ZrTaTi2Si4 (Pmmm)

ZrTaTi2Si4 was built from ZrNbTi2Si4 (Pmm2; itself made from TiSi by substitution) by replacing Nb by Ta.

The geometry is from PBEsol (GPAW, 550 eV cutoff) under symmetry constraints. Single-point runs followed with r2SCAN (Quantum ESPRESSO). Values from the machine-learned potential PET-OMat-S follow a separate relaxation.

Computing times, on virtual CPUs of a shared server
Method | k-points | One run
PBEsol (GPAW) | 11×5×9 | 2.8 min on 4 CPUs
r2SCAN (Quantum ESPRESSO) | 11×5×9 | not given
PET-OMat-S | n/a | 1.6 s on 1 CPU
One run is the wall time to compute the 8-atom cell from scratch, at fixed geometry with those k-points, plus any analysis of its bands, orbitals and charges, which differs between methods.

A machine-learned potential finds that this structure, once disturbed, distorts and gains at least 285 meV per atom. The density of states is a broadened average over interpolated bands, and can be 20% or more from the value at the Fermi level itself.

Property | PBEsol | PET-OMat-S | r2SCAN
Formation energy (eV/atom) | −0.511 | −0.437 | n/a
Volume per atom (Å³) | 15.38 | 15.97 | n/a
Density of states at E_F (states/eV per atom) | 0.58 | n/a | 0.51

It has no band gap in PBEsol.

At 0 K, PET-OMat-S finds it unstable, with imaginary vibration at the zone centre (down to 83i cm⁻¹).

The crystal is orthorhombic (Pmmm). Its primitive cell in POSCAR format:
ZrTaTi2Si4
1.0
3.6487 0 0
0 7.5453 0
0 0 4.4705
Si Ti Zr Ta
4 2 1 1
Direct
0 0.7624 0.5508
0 0.2376 0.5508
0.5 0.2411 0.0508
0.5 0.7589 0.0508
0.5 0 0.5508
0 0 0.0508
0.5 0.5 0.5508
0 0.5 0.0508